TaNbV2O10 (Amm2)

The starting structure is that of Ta2O5 (I4/mmm), with 1/2 of the Ta replaced by V and 1/4 of the Ta replaced by Nb in one ordered arrangement.

Method
We optimised the atoms and lattice with plane-wave PBE in Quantum ESPRESSO, keeping the symmetry. We then ran the hybrid HSE06 (VASP) on the result. For comparison we relaxed it with the machine-learned potential SevenNet-l3i5+D3(BJ).

Computing times, on virtual CPUs of a shared server
Method | k-points | One run
PBE (Quantum ESPRESSO) | 4×5×5 | 6.4 min on 8 CPUs
TPSS (VASP) | 4×5×5 | not given
HSE06 (VASP) | 2×3×3 | not given
SevenNet-l3i5+D3(BJ) | n/a | 1.1 s on 1 CPU
One run is the wall time to compute the 14-atom cell from scratch, at fixed geometry with those k-points, plus any analysis of its bands, orbitals and charges, which differs between methods.

Structure
The crystal is orthorhombic (Amm2). Its primitive cell in fractional coordinates:
a, b, c = 6.964, 5.75, 5.75 Å; α, β, γ = 74.87°, 90°, 90°
O 0 0.9922 0.9922
O 0.7052 0.1927 0.1927
O 0.2948 0.1927 0.1927
O 0 0.0892 0.5314
O 0 0.5314 0.0892
O 0.5 0.493 0.493
O 0.206 0.6959 0.6959
O 0.794 0.6959 0.6959
O 0.5 0.585 0.034
O 0.5 0.034 0.585
V 0 0.7979 0.7979
V 0.5 0.2955 0.2955
Nb 0 0.2029 0.2029
Ta 0.5 0.7017 0.7017

Ta has 5 O at 1.85 to 2.05 Å; Nb has 5 O at 1.83 to 2.06 Å; V has 5 O at 1.71 to 1.95 Å.

Properties
Band gap (eV): PBE gives 1.51, HSE06 gives 2.82
Formation energy (eV/atom): PBE gives −2.460
Volume per atom (Å³): PBE gives 15.88, SevenNet-l3i5+D3(BJ) gives 16.01
Harmonic-mean hole mass (m_e): PBE gives 1.83

In PBE the gap is indirect; the valence edge is mainly O p; the conduction edge is mainly V d.

Stability
At 0 K, SevenNet-l3i5+D3(BJ) finds it unstable, with imaginary vibration at the zone centre (down to 38i cm⁻¹).